Relaxed structures: Ti2Nb2VN5

Biaxial strain was applied to Ti2Nb2VN5 in the (0001) plane. Positive strain is tensile. The atoms and the rest of the lattice relaxed, so that the only stress is the imposed one.

Ti2Nb2VN5 (R3m), unstable to distortion according to a learned potential, relaxed in r2SCAN (VASP):
{"group": "R3m", "cell": {"a": 3.021, "c": 37.758}, "sites": [["N", "3a", 0, 0, 0.0954], ["N", "3a", 0, 0, 0.3044], ["N", "3a", 0, 0, 0.5028], ["N", "3a", 0, 0, 0.6991], ["N", "3a", 0, 0, 0.8982], ["Nb", "3a", 0, 0, 0.6012], ["Nb", "3a", 0, 0, 0.7992], ["Ti", "3a", 0, 0, 0.2007], ["Ti", "3a", 0, 0, 0.3968], ["V", "3a", 0, 0, 0.0023]]}

Ti2Nb2VN5 (R3m), +0.5% biaxial strain in the (0001) plane, relaxed in LDA (VASP):
{"group": "R3m", "cell": {"a": 2.992, "c": 36.727}, "sites": [["N", "3a", 0, 0, 0.0962], ["N", "3a", 0, 0, 0.3038], ["N", "3a", 0, 0, 0.502], ["N", "3a", 0, 0, 0.6988], ["N", "3a", 0, 0, 0.899], ["Nb", "3a", 0, 0, 0.6012], ["Nb", "3a", 0, 0, 0.7992], ["Ti", "3a", 0, 0, 0.2008], ["Ti", "3a", 0, 0, 0.3971], ["V", "3a", 0, 0, 0.002]]}

Ti2Nb2VN5 (R3m), +1% biaxial strain in the (0001) plane, relaxed in LDA (VASP):
{"group": "R3m", "cell": {"a": 3.007, "c": 36.555}, "sites": [["N", "3a", 0, 0, 0.0962], ["N", "3a", 0, 0, 0.3038], ["N", "3a", 0, 0, 0.5019], ["N", "3a", 0, 0, 0.6987], ["N", "3a", 0, 0, 0.8992], ["Nb", "3a", 0, 0, 0.6013], ["Nb", "3a", 0, 0, 0.7992], ["Ti", "3a", 0, 0, 0.2007], ["Ti", "3a", 0, 0, 0.3971], ["V", "3a", 0, 0, 0.0019]]}

Ti2Nb2VN5 (R3m), +1.5% biaxial strain in the (0001) plane, relaxed in LDA (VASP):
{"group": "R3m", "cell": {"a": 3.022, "c": 36.38}, "sites": [["N", "3a", 0, 0, 0.1007], ["N", "3a", 0, 0, 0.3013], ["N", "3a", 0, 0, 0.4982], ["N", "3a", 0, 0, 0.6963], ["N", "3a", 0, 0, 0.9037], ["Nb", "3a", 0, 0, 0.2008], ["Nb", "3a", 0, 0, 0.3986], ["Ti", "3a", 0, 0, 0.6028], ["Ti", "3a", 0, 0, 0.7993], ["V", "3a", 0, 0, 0.9983]]}

Ti2Nb2VN5 (R3m), +1.5% biaxial strain in the (0001) plane, relaxed in r2SCAN (VASP):
{"group": "R3m", "cell": {"a": 3.066, "c": 37.25}, "sites": [["N", "3a", 0, 0, 0.1014], ["N", "3a", 0, 0, 0.3009], ["N", "3a", 0, 0, 0.4975], ["N", "3a", 0, 0, 0.696], ["N", "3a", 0, 0, 0.9043], ["Nb", "3a", 0, 0, 0.2008], ["Nb", "3a", 0, 0, 0.3987], ["Ti", "3a", 0, 0, 0.6031], ["Ti", "3a", 0, 0, 0.7993], ["V", "3a", 0, 0, 0.998]]}

Ti2Nb2VN5 (R3m), +1.5% biaxial strain in the (0001) plane, other dimensions held, relaxed in LDA (VASP):
{"group": "R3m", "cell": {"a": 3.022, "c": 36.896}, "sites": [["N", "3a", 0, 0, 0.1008], ["N", "3a", 0, 0, 0.3013], ["N", "3a", 0, 0, 0.4981], ["N", "3a", 0, 0, 0.6964], ["N", "3a", 0, 0, 0.9037], ["Nb", "3a", 0, 0, 0.2008], ["Nb", "3a", 0, 0, 0.3988], ["Ti", "3a", 0, 0, 0.6029], ["Ti", "3a", 0, 0, 0.7992], ["V", "3a", 0, 0, 0.998]]}
